Relaxed structures: FeNiSnO4

In FeNiSnO4, one Fe atom in 4 was replaced by Cu or Bi. All runs used one cell of 28 atoms, in which the atoms and the lattice relaxed.

FeNiSnO4 (Imma), spin-polarized, relaxed in r2SCAN:
{"group": "Imma", "cell": {"a": 5.973, "b": 6.266, "c": 8.597}, "sites": [["Fe", "4e", 0, 0.25, 0.6528], ["Ni", "4c", 0.25, 0.25, 0.25], ["O", "8h", 0, 0.022, 0.2383], ["O", "8i", 0.2326, 0.25, 0.0064], ["Sn", "4a", 0, 0, 0]]}

FeNiSnO4 (Imma), spin-polarized, relaxed in PBEsol:
{"group": "Imma", "cell": {"a": 5.969, "b": 6.234, "c": 8.501}, "sites": [["Fe", "4e", 0, 0.25, 0.6376], ["Ni", "4c", 0.25, 0.25, 0.25], ["O", "8h", 0, 0.0178, 0.2441], ["O", "8i", 0.2395, 0.25, 0.0059], ["Sn", "4a", 0, 0, 0]]}

FeNiSnO4 (Imma), spin-polarized, relaxed in r2SCAN+rVV10:
{"group": "Imma", "cell": {"a": 5.941, "b": 6.256, "c": 8.571}, "sites": [["Fe", "4e", 0, 0.25, 0.6532], ["Ni", "4c", 0.25, 0.25, 0.25], ["O", "8h", 0, 0.022, 0.2388], ["O", "8i", 0.2336, 0.25, 0.0066], ["Sn", "4a", 0, 0, 0]]}

Cu substituting for Fe in FeNiSnO4 (Imma), 1 in 4, spin-polarized, relaxed in r2SCAN:
28
Lattice="-5.9896 0 0 0 -6.2615 0 0 0 8.5255" pbc="T T T"
O -4.606 -1.565 0.029
O -1.384 -1.565 0.029
Cu -2.995 -4.696 1.267
O 0 -2.999 2.049
O 0 -0.132 2.049
Ni -4.482 -1.565 2.14
Ni -1.508 -1.565 2.14
O -2.995 -2.948 2.256
O -2.995 -0.183 2.256
Fe 0 -4.696 2.986
Sn -2.995 -6.256 4.254
O -4.401 -4.696 4.316
O -1.589 -4.696 4.316
Sn -2.995 -3.137 4.254
O -4.403 -1.565 4.264
O -1.586 -1.565 4.264
Fe 0 -1.565 5.472
O -2.995 -6.143 6.308
O -2.995 -3.249 6.308
Ni -4.496 -4.696 6.391
Ni -1.493 -4.696 6.391
O 0 -6.159 6.451
O 0 -3.233 6.451
Fe -2.995 -1.565 7.32
O -4.618 -4.696 8.436
O -1.371 -4.696 8.436
Sn 0 -6.246 8.523
Sn 0 -3.146 8.523

Cu substituting for Fe in FeNiSnO4 (Imma), 1 in 4, spin-polarized, relaxed in PBEsol:
28
Lattice="-5.9235 0 0 0 -6.2387 0 0 0 8.5023" pbc="T T T"
Sn 0 -6.219 0
Sn 0 -3.139 0
O -4.52 -1.56 0.046
O -1.403 -1.56 0.046
Cu -2.962 -4.679 1.276
O 0 -2.997 2.068
Ni -4.44 -1.56 2.134
Ni -1.483 -1.56 2.134
O 0 -0.122 2.068
O -2.962 -2.935 2.219
O -2.962 -0.184 2.219
Fe 0 -4.679 3.01
Sn -2.962 -6.237 4.238
Sn -2.962 -3.121 4.238
O -4.392 -1.56 4.221
O -1.532 -1.56 4.221
O -4.383 -4.679 4.31
O -1.54 -4.679 4.31
Fe 0 -1.56 5.46
O -2.962 -6.132 6.309
O -2.962 -3.226 6.309
O 0 -6.136 6.412
Ni -4.445 -4.679 6.371
Ni -1.478 -4.679 6.371
O 0 -3.222 6.412
Fe -2.962 -1.56 7.327
O -4.529 -4.679 8.401
O -1.395 -4.679 8.401

Cu substituting for Fe in FeNiSnO4 (Imma), 1 in 4, spin-polarized, relaxed in r2SCAN+rVV10:
28
Lattice="-5.9622 0 0 0 -6.2523 0 0 0 8.4928" pbc="T T T"
Sn 0 -6.236 -0.001
Sn 0 -3.142 -0.001
O -4.582 -1.563 0.03
O -1.38 -1.563 0.03
Cu -2.981 -4.689 1.266
O 0 -2.992 2.047
O 0 -0.134 2.047
Ni -4.462 -1.563 2.131
Ni -1.5 -1.563 2.131
O -2.981 -2.944 2.24
O -2.981 -0.182 2.24
Fe 0 -4.689 2.973
Sn -2.981 -6.246 4.235
Sn -2.981 -3.133 4.235
O -4.386 -1.563 4.246
O -1.576 -1.563 4.246
O -4.385 -4.689 4.3
O -1.577 -4.689 4.3
Fe 0 -1.563 5.455
O -2.981 -6.133 6.287
O -2.981 -3.245 6.287
O 0 -6.148 6.422
Ni -4.475 -4.689 6.368
Ni -1.487 -4.689 6.368
O 0 -3.231 6.422
Fe -2.981 -1.563 7.289
O -4.592 -4.689 8.406
O -1.37 -4.689 8.406

Bi substituting for Fe in FeNiSnO4 (Imma), 1 in 4, spin-polarized, relaxed in r2SCAN:
28
Lattice="-6.0124 0 0 0 -6.3329 0 0 0 8.8825" pbc="T T T"
O -4.594 -1.583 0.063
O -1.419 -1.583 0.063
Bi -3.006 -4.75 1.361
O 0 -3.068 2.031
O 0 -0.099 2.031
Ni -4.549 -1.583 2.29
Ni -1.464 -1.583 2.29
O -3.006 -2.88 2.506
O -3.006 -0.287 2.506
Fe 0 -4.75 3.041
O -4.389 -4.75 4.5
O -1.623 -4.75 4.5
Sn -3.006 -3.147 4.537
O -4.418 -1.583 4.453
O -1.594 -1.583 4.453
Sn -3.006 -0.019 4.537
Fe 0 -1.583 5.798
O -3.006 -6.193 6.575
Ni -4.541 -4.75 6.611
Ni -1.471 -4.75 6.611
O -3.006 -3.307 6.575
O 0 -6.216 6.742
O 0 -3.284 6.742
Fe -3.006 -1.583 7.505
O -4.674 -4.75 8.648
O -1.339 -4.75 8.648
Sn 0 -3.129 8.811
Sn 0 -0.038 8.811

Bi substituting for Fe in FeNiSnO4 (Imma), 1 in 4, spin-polarized, relaxed in PBEsol:
28
Lattice="-5.9901 0 0 0 -6.3189 0 0 0 8.7822" pbc="T T T"
O -4.54 -1.58 0.013
O -1.45 -1.58 0.013
Bi -2.995 -4.739 1.333
O 0 -3.073 2.05
O 0 -0.087 2.05
Ni -4.541 -1.58 2.268
Ni -1.449 -1.58 2.268
O -2.995 -2.847 2.461
O -2.995 -0.312 2.461
Fe 0 -4.739 3.141
O -4.411 -4.739 4.388
O -1.579 -4.739 4.388
O -4.44 -1.58 4.435
O -1.55 -1.58 4.435
Sn -2.995 -3.139 4.501
Sn -2.995 -0.021 4.501
Fe 0 -1.58 5.638
O -2.995 -6.204 6.549
Ni -4.53 -4.739 6.523
Ni -1.46 -4.739 6.523
O -2.995 -3.274 6.549
O 0 -6.231 6.61
O 0 -3.248 6.61
Fe -2.995 -1.58 7.55
O -4.633 -4.739 8.523
O -1.357 -4.739 8.523
Sn 0 -3.127 8.716
Sn 0 -0.033 8.716

Bi substituting for Fe in FeNiSnO4 (Imma), 1 in 4, spin-polarized, relaxed in r2SCAN+rVV10:
28
Lattice="-5.9656 0 0 0 -6.3203 0 0 0 8.8741" pbc="T T T"
O -4.549 -1.58 0.07
O -1.416 -1.58 0.07
Bi -2.983 -4.74 1.371
O 0 -3.064 2.029
O 0 -0.096 2.029
Ni -4.516 -1.58 2.288
Ni -1.45 -1.58 2.288
O -2.983 -2.87 2.507
O -2.983 -0.29 2.507
Fe 0 -4.74 3.037
O -4.395 -1.58 4.442
O -1.57 -1.58 4.442
O -4.365 -4.74 4.496
O -1.6 -4.74 4.496
Sn -2.983 -3.14 4.532
Sn -2.983 -0.02 4.532
Fe 0 -1.58 5.8
O -2.983 -6.183 6.567
Ni -4.506 -4.74 6.602
Ni -1.46 -4.74 6.602
O -2.983 -3.298 6.567
O 0 -6.205 6.737
O 0 -3.275 6.737
Fe -2.983 -1.58 7.495
O -4.627 -4.74 8.629
O -1.338 -4.74 8.629
Sn 0 -3.124 8.803
Sn 0 -0.036 8.803
